Relaxed structures: CaMgVO4F

In CaMgVO4F, one Ca atom in 4 was replaced by Sr, Y or Ag. All runs used one cell of 32 atoms, in which the atoms and the lattice relaxed.

CaMgVO4F (C2/c), relaxed in HSE06:
{"group": "C2/c", "cell": {"a": 6.779, "b": 8.967, "c": 7.159, "beta": 113.76}, "sites": [["Ca", "4e", 0, 0.33, 0.75], ["F", "4e", 0, 0.0797, 0.75], ["Mg", "4a", 0, 0, 0], ["O", "8f", 0.1124, 0.2149, 0.1201], ["O", "8f", 0.1805, 0.4391, 0.4151], ["V", "4e", 0, 0.3215, 0.25]]}

CaMgVO4F (C2/c), relaxed in PBEsol:
{"group": "C2/c", "cell": {"a": 6.746, "b": 8.953, "c": 7.106, "beta": 113.65}, "sites": [["Ca", "4e", 0, 0.332, 0.75], ["F", "4e", 0, 0.0827, 0.75], ["Mg", "4a", 0, 0, 0], ["O", "8f", 0.1164, 0.2136, 0.1205], ["O", "8f", 0.1804, 0.4398, 0.4194], ["V", "4e", 0, 0.3209, 0.25]]}

CaMgVO4F (C2/c), relaxed in r2SCAN:
{"group": "C2/c", "cell": {"a": 6.757, "b": 8.973, "c": 7.105, "beta": 113.64}, "sites": [["Ca", "4e", 0, 0.3311, 0.75], ["F", "4e", 0, 0.0807, 0.75], ["Mg", "4a", 0, 0, 0], ["O", "8f", 0.1151, 0.2135, 0.1197], ["O", "8f", 0.1808, 0.4389, 0.4195], ["V", "4e", 0, 0.3207, 0.25]]}

CaMgVO4F (C2/c), relaxed in r2SCAN+D3(BJ):
{"group": "C2/c", "cell": {"a": 6.718, "b": 8.95, "c": 7.055, "beta": 113.54}, "sites": [["Ca", "4e", 0, 0.3321, 0.75], ["F", "4e", 0, 0.0816, 0.75], ["Mg", "4a", 0, 0, 0], ["O", "8f", 0.1169, 0.2126, 0.1202], ["O", "8f", 0.1803, 0.4381, 0.4222], ["V", "4e", 0, 0.32, 0.25]]}

Sr substituting for Ca in CaMgVO4F (C2/c), 1 in 4, relaxed in HSE06:
32
Lattice="-6.8155 0 0.0191 0.5433 -4.5141 6.5778 0.5433 4.5141 6.5778" pbc="T T T"
F -0.711 -0.71 1.661
O -3.396 -0.557 2.748
Mg -1.459 0.008 3.286
O -6.354 0.627 3.883
O -1.077 -1.958 4.017
O -4.423 2.587 4.061
V -2.148 -2.922 4.94
F -2.148 0.72 4.94
Ca -2.148 2.979 4.94
Sr -5.556 -1.53 4.95
V -5.556 1.659 4.95
O 0.126 2.587 5.82
O -3.219 -1.958 5.864
O -1.344 -3.976 5.98
O -4.758 0.627 6.017
Mg -2.837 0.008 6.595
Mg -6.265 4.498 6.612
O -0.901 -0.557 7.133
O -4.325 3.957 7.153
O -5.857 -2.598 7.427
O -2.422 1.948 7.38
V -0.179 -1.618 8.234
F -3.585 -0.71 8.22
Ca -0.159 1.543 8.202
V -3.574 2.896 8.224
Ca -3.594 -2.971 8.257
O -1.332 -2.566 9.079
O -4.712 1.916 9.051
O 0.572 -0.557 9.306
Mg -4.304 -0.016 9.866
O -2.409 0.538 10.478
F -5.013 0.625 11.528

Sr substituting for Ca in CaMgVO4F (C2/c), 1 in 4, relaxed in PBEsol:
32
Lattice="-6.7806 0 0.008 0.5511 -4.5072 6.537 0.5511 4.5072 6.537" pbc="T T T"
F -0.703 -0.735 1.65
O -3.389 -0.551 2.758
Mg -1.447 0.008 3.263
O -6.305 0.623 3.819
O -1.043 -1.945 3.988
O -4.366 2.594 4.03
V -2.129 -2.914 4.906
Sr -5.52 -1.512 4.91
F -2.129 0.749 4.906
V -5.52 1.663 4.91
Ca -2.129 2.993 4.906
O -3.216 -1.945 5.824
O 0.108 2.594 5.781
O -1.338 -3.979 5.968
O -4.735 0.623 6.001
Mg -2.812 0.008 6.549
Mg -6.22 4.491 6.562
O -0.87 -0.551 7.053
O -4.276 3.958 7.074
O -2.371 1.932 7.337
O -5.79 -2.605 7.37
Ca -0.143 1.524 8.148
Ca -3.564 -2.983 8.201
V -0.166 -1.621 8.179
F -3.556 -0.735 8.161
V -3.542 2.887 8.169
O -1.336 -2.575 9.011
O -4.699 1.902 8.986
O 0.568 -0.549 9.275
Mg -4.268 -0.016 9.795
O -2.369 0.529 10.381
F -4.969 0.648 11.447

Sr substituting for Ca in CaMgVO4F (C2/c), 1 in 4, relaxed in r2SCAN:
32
Lattice="-6.7912 0 0.0043 0.5556 -4.5181 6.5401 0.5556 4.5181 6.5401" pbc="T T T"
F -0.704 -0.72 1.65
O -3.392 -0.561 2.755
Mg -1.449 0.008 3.262
O -6.316 0.636 3.817
O -1.05 -1.948 3.983
O -4.378 2.603 4.026
V -2.13 -2.919 4.907
Sr -5.526 -1.519 4.909
F -2.13 0.731 4.907
V -5.526 1.67 4.909
Ca -2.13 2.992 4.907
O -3.21 -1.948 5.83
O 0.117 2.603 5.787
O -1.334 -3.979 5.969
O -4.736 0.636 6.001
Mg -2.811 0.008 6.551
Mg -6.227 4.502 6.56
O -0.868 -0.561 7.058
O -4.281 3.957 7.072
O -2.376 1.935 7.332
O -5.801 -2.616 7.371
Ca -3.566 -2.984 8.202
V -0.161 -1.628 8.186
F -3.556 -0.72 8.164
Ca -0.139 1.534 8.152
V -3.543 2.89 8.168
O -1.329 -2.583 9.021
O -4.695 1.902 8.987
O 0.576 -0.561 9.282
Mg -4.269 -0.016 9.797
O -2.371 0.54 10.385
F -4.97 0.635 11.449

Sr substituting for Ca in CaMgVO4F (C2/c), 1 in 4, relaxed in r2SCAN+D3(BJ):
32
Lattice="-6.7568 0 -0.0023 0.559 -4.5061 6.5014 0.559 4.5061 6.5014" pbc="T T T"
F -0.697 -0.725 1.64
O -3.381 -0.564 2.75
Mg -1.439 0.008 3.241
O -6.272 0.64 3.772
O -1.033 -1.938 3.958
O -4.342 2.602 4
V -2.115 -2.908 4.875
Sr -5.493 -1.506 4.874
F -2.115 0.735 4.875
V -5.493 1.671 4.874
Ca -2.115 2.991 4.875
O -3.196 -1.938 5.792
O 0.113 2.602 5.75
O -1.329 -3.965 5.947
O -4.714 0.64 5.976
Mg -2.79 0.008 6.51
Mg -6.188 4.491 6.515
O -0.848 -0.564 7.001
O -4.243 3.942 7.01
O -5.757 -2.615 7.323
O -2.348 1.924 7.289
Ca -3.54 -2.984 8.149
V -0.153 -1.628 8.136
F -3.532 -0.725 8.111
Ca -0.13 1.522 8.103
V -3.517 2.878 8.115
O -4.67 1.892 8.927
O -1.323 -2.582 8.963
O 0.573 -0.564 9.242
Mg -4.239 -0.015 9.734
O -2.341 0.541 10.305
F -4.934 0.642 11.376

Y substituting for Ca in CaMgVO4F (C2/c), 1 in 4, spin-polarized, relaxed in HSE06:
32
Lattice="-6.7365 0 0.0546 0.5031 -4.4828 6.568 0.5031 4.4828 6.568" pbc="T T T"
F -0.738 -0.747 1.653
O -3.264 -0.572 2.79
Mg -1.341 0.01 3.314
O -6.104 0.395 3.815
O -4.348 2.599 4.077
O -0.936 -1.885 4.212
V -2.149 -2.86 4.947
F -2.149 0.712 4.947
Ca -2.149 2.961 4.947
Y -5.517 -1.485 4.974
V -5.517 1.626 4.974
O -3.362 -1.885 5.681
O 0.05 2.599 5.816
O -1.459 -3.904 6.062
O -4.93 0.395 6.133
Mg -2.957 0.01 6.579
Mg 0.478 4.468 6.578
O -1.034 -0.572 7.103
O -5.841 -2.515 7.298
O -4.35 3.964 7.264
O -2.501 1.918 7.369
Ca -0.128 1.504 7.976
V -0.234 -1.591 8.171
F -3.56 -0.747 8.24
V -3.56 2.892 8.29
Ca -3.666 -2.979 8.485
O -1.294 -2.564 9.092
O 0.556 -0.519 9.197
O -4.69 1.968 9.217
Mg -4.273 -0.015 9.883
O -2.335 0.579 10.399
F -5.014 0.724 11.542

Y substituting for Ca in CaMgVO4F (C2/c), 1 in 4, spin-polarized, relaxed in PBEsol:
32
Lattice="-6.7107 0 0.0379 0.517 -4.4789 6.5051 0.517 4.4789 6.5051" pbc="T T T"
Mg -0.021 -0.009 0.016
F -0.734 -0.766 1.639
O -3.286 -0.55 2.804
Mg -1.359 0.011 3.279
O -6.092 0.414 3.76
O -4.321 2.585 4.037
O -0.907 -1.877 4.148
V -2.129 -2.862 4.893
Y -5.484 -1.489 4.912
F -2.129 0.753 4.893
V -5.484 1.614 4.912
Ca -2.129 2.983 4.893
O -3.351 -1.877 5.638
O 0.063 2.585 5.749
O -1.44 -3.927 6.022
O -4.876 0.414 6.064
Mg -2.898 0.011 6.507
O -0.972 -0.55 6.982
O -4.301 3.966 7.14
O -5.763 -2.516 7.202
O -2.439 1.904 7.307
Ca -0.135 1.491 7.962
V -0.208 -1.592 8.085
F -3.523 -0.766 8.147
V -3.533 2.887 8.206
Ca -3.605 -2.987 8.329
O -1.301 -2.575 8.984
O -4.689 1.963 9.127
O 0.561 -0.513 9.151
Mg -4.237 -0.009 9.77
O -2.3 0.552 10.269
F -4.967 0.734 11.417

Y substituting for Ca in CaMgVO4F (C2/c), 1 in 4, spin-polarized, relaxed in r2SCAN:
32
Lattice="-6.7125 0 0.0384 0.5169 -4.4893 6.5295 0.5169 4.4893 6.5295" pbc="T T T"
F -0.732 -0.754 1.641
O -3.26 -0.58 2.8
Mg -1.331 0.013 3.29
O -6.059 0.403 3.75
O -4.313 2.613 4.037
O -0.916 -1.881 4.163
V -2.13 -2.862 4.912
Y -5.486 -1.475 4.931
F -2.13 0.722 4.912
V -5.486 1.64 4.931
Ca -2.13 2.974 4.912
O -3.343 -1.881 5.66
O 0.054 2.613 5.786
O -1.435 -3.912 6.038
O -4.913 0.403 6.111
Mg -2.928 0.013 6.533
Mg 0.499 4.477 6.542
O -0.999 -0.58 7.023
O -5.78 -2.531 7.248
O -4.299 3.97 7.176
O -2.449 1.907 7.319
Ca -0.108 1.498 7.94
V -0.216 -1.6 8.123
F -3.527 -0.754 8.182
V -3.526 2.889 8.23
Ca -3.634 -2.991 8.412
O -1.294 -2.583 9.033
O -4.674 1.959 9.143
O 0.557 -0.52 9.177
Mg -4.241 -0.012 9.811
O -2.307 0.577 10.314
F -4.969 0.733 11.46

Y substituting for Ca in CaMgVO4F (C2/c), 1 in 4, spin-polarized, relaxed in r2SCAN+D3(BJ):
32
Lattice="-6.6799 0 0.0311 0.5212 -4.4792 6.488 0.5212 4.4792 6.488" pbc="T T T"
F -0.729 -0.755 1.629
O -3.252 -0.585 2.796
Mg -1.324 0.015 3.267
O -6.021 0.408 3.708
O -4.282 2.612 4.007
O -0.904 -1.875 4.126
V -2.114 -2.853 4.878
Y -5.454 -1.466 4.893
F -2.114 0.728 4.878
V -5.454 1.641 4.893
Ca -2.114 2.976 4.878
O -3.324 -1.875 5.629
O 0.053 2.612 5.748
O -1.424 -3.899 6.008
O -4.887 0.408 6.078
Mg -2.904 0.015 6.489
Mg 0.507 4.466 6.501
O -0.976 -0.585 6.959
O -4.258 3.956 7.106
O -5.732 -2.53 7.201
O -2.418 1.896 7.274
Ca -0.1 1.49 7.9
V -0.207 -1.602 8.071
F -3.499 -0.755 8.126
V -3.5 2.878 8.172
Ca -3.607 -2.989 8.344
O -1.289 -2.584 8.969
O 0.551 -0.523 9.138
O -4.655 1.949 9.073
Mg -4.214 -0.013 9.742
O -2.283 0.58 10.235
F -4.933 0.737 11.381

Ag substituting for Ca in CaMgVO4F (C2/c), 1 in 4, spin-polarized, relaxed in HSE06:
32
Lattice="-6.6658 0.0991 0.0433 0.5746 -4.4237 6.6176 0.4434 4.5269 6.6978" pbc="T T T"
Mg -0.002 -0.005 0.016
F -0.746 -0.721 1.668
O -3.279 -0.636 2.809
Mg -1.406 0.052 3.324
O -6.214 1.03 3.688
O -0.799 -1.75 4.277
O -4.276 2.756 4.286
Ca -2.002 3.018 4.889
V -2.004 -2.75 4.964
F -2.072 0.764 5.004
V -5.465 1.754 4.985
Ag -5.221 -1.482 5.23
O -1.301 -3.909 5.948
O -3.176 -1.838 5.878
O -4.77 0.458 5.906
O 0.135 2.58 5.888
Mg -2.844 0.095 6.668
O -0.983 -0.428 7.359
O -2.513 2.042 7.374
O -4.351 4.149 7.369
O -5.813 -2.434 7.547
F -3.608 -0.615 8.332
V -3.608 2.971 8.319
V -0.244 -1.551 8.368
Ca -0.389 1.566 8.52
Ca -3.687 -2.877 8.567
O -4.758 1.93 9.013
O -1.424 -2.501 9.162
O 0.471 -0.566 9.554
Mg -4.236 0.197 9.98
O -2.24 0.858 10.415
F -4.898 0.917 11.674

Ag substituting for Ca in CaMgVO4F (C2/c), 1 in 4, spin-polarized, relaxed in PBEsol:
32
Lattice="-6.6058 0.1215 0.0361 0.5914 -4.4011 6.5825 0.4315 4.5431 6.6909" pbc="T T T"
Mg -0.005 -0.012 0.025
O -4.737 -0.338 0.671
F -0.736 -0.738 1.679
O -3.248 -0.637 2.846
Mg -1.381 0.071 3.32
O -6.151 1.108 3.629
O -0.71 -1.692 4.305
O -4.201 2.809 4.297
Ca -1.94 3.063 4.816
V -1.963 -2.709 4.935
F -2.042 0.822 4.985
V -5.411 1.8 4.977
Ag -5.188 -1.463 5.18
O -3.153 -1.799 5.838
O -1.288 -3.895 5.925
O -4.743 0.483 5.89
O 0.12 2.605 5.9
Mg -2.824 0.131 6.636
O -0.963 -0.394 7.311
O -2.474 2.065 7.355
O -5.735 -2.4 7.493
V -0.231 -1.533 8.328
F -3.576 -0.606 8.297
V -3.573 3 8.307
Ca -0.405 1.571 8.489
Ca -3.669 -2.858 8.564
O -4.746 1.947 8.973
O -1.431 -2.484 9.106
O 0.452 -0.547 9.557
Mg -4.18 0.237 9.938
O -2.176 0.927 10.327
F -4.842 0.947 11.63

Ag substituting for Ca in CaMgVO4F (C2/c), 1 in 4, spin-polarized, relaxed in r2SCAN:
32
Lattice="-6.642 0.1116 0.0306 0.5932 -4.4094 6.5535 0.4463 4.5544 6.662" pbc="T T T"
Mg -0.001 -0.006 0.017
F -0.737 -0.719 1.661
O -3.264 -0.632 2.816
Mg -1.39 0.069 3.299
O -6.181 1.064 3.63
O -0.756 -1.716 4.251
O -4.242 2.799 4.265
Ca -1.976 3.051 4.844
V -1.984 -2.728 4.92
F -2.057 0.796 4.959
V -5.44 1.787 4.957
Ag -5.206 -1.458 5.141
O -3.164 -1.819 5.842
O -1.288 -3.901 5.912
O -4.747 0.487 5.88
O 0.128 2.599 5.888
Mg -2.824 0.123 6.609
O -0.957 -0.396 7.268
O -2.483 2.073 7.304
O -4.32 4.198 7.303
O -5.759 -2.406 7.448
V -0.22 -1.53 8.287
F -3.579 -0.587 8.263
V -3.581 3.007 8.26
Ca -0.382 1.593 8.44
Ca -3.659 -2.85 8.481
O -4.746 1.958 8.943
O -1.414 -2.487 9.068
O 0.476 -0.546 9.506
Mg -4.201 0.231 9.898
O -2.204 0.91 10.304
F -4.866 0.951 11.573

Ag substituting for Ca in CaMgVO4F (C2/c), 1 in 4, spin-polarized, relaxed in r2SCAN+D3(BJ):
32
Lattice="-6.6088 0.1166 0.0254 0.5988 -4.3886 6.505 0.4457 4.5509 6.6253" pbc="T T T"
Mg -0.001 -0.007 0.017
F -0.729 -0.718 1.653
O -3.25 -0.627 2.808
Mg -1.38 0.075 3.278
O -6.144 1.074 3.595
O -0.736 -1.696 4.23
O -4.214 2.806 4.246
Ca -1.96 3.06 4.811
V -1.97 -2.708 4.887
F -2.046 0.81 4.924
V -5.412 1.794 4.929
Ag -5.18 -1.439 5.088
O -3.152 -1.803 5.803
O -1.282 -3.88 5.882
O -4.726 0.497 5.855
O 0.123 2.599 5.866
Mg -2.806 0.135 6.563
O -0.939 -0.384 7.202
O -4.286 4.202 7.245
O -2.459 2.08 7.253
O -5.715 -2.388 7.384
V -0.209 -1.517 8.225
F -3.552 -0.575 8.208
V -3.557 3.012 8.207
Ca -3.633 -2.833 8.417
Ca -0.377 1.595 8.379
O -4.723 1.964 8.881
O -1.404 -2.472 8.997
O 0.474 -0.535 9.454
Mg -4.172 0.244 9.831
O -2.179 0.928 10.227
F -4.837 0.968 11.491
